Relaxed structures: NbWSn2S8

Sheets with different numbers of (100) layers were taken from layered NbWSn2S8, stacked as in the bulk. Indices refer to the conventional cell of the ordered crystal (Cm). Each sheet stands free in vacuum, and its atoms and in-plane lattice relaxed.

A sheet of NbWSn2S8 (Cm), 1 layer, unstable to distortion according to a learned potential, relaxed in PBE+D3(BJ) (GPAW):
12
Lattice="6.2038 0 0 0 6.8359 0 0 0 16.226" pbc="T T F"
S 4.199 0 6.55
S 0.848 1.771 6.496
S 0.848 5.065 6.496
S 4.265 3.418 6.593
Nb 6.179 0 7.94
W 6.176 3.418 8.011
Sn 3.122 1.701 8.254
Sn 3.122 5.135 8.254
S 0.847 1.767 9.575
S 0.847 5.069 9.575
S 4.407 0 9.735
S 4.433 3.418 9.715

A sheet of NbWSn2S8 (Cm), 2 layers, relaxed in PBE+D3(BJ) (GPAW):
24
Lattice="6.2243 0 0 0 6.8271 0 0 0 21.9867" pbc="T T F"
S 4.318 0 6.475
S 4.357 3.414 6.499
S 0.772 1.765 6.591
S 0.772 5.063 6.591
Sn 3.048 1.7 7.982
Sn 3.048 5.127 7.982
Nb 6.136 0 8.191
W 6.13 3.414 8.156
S 4.212 0 9.65
S 4.259 3.414 9.617
S 0.808 1.77 9.665
S 0.808 5.057 9.665
S 2.943 1.655 12.206
S 2.943 5.172 12.206
S 0.12 0 12.407
S 0.045 3.414 12.387
W 2.125 0 13.679
Nb 2.122 3.414 13.653
Sn 5.356 1.712 14.141
Sn 5.356 5.115 14.141
S 3.038 1.654 15.272
S 3.038 5.173 15.272
S 0.487 0 15.526
S 0.437 3.414 15.566
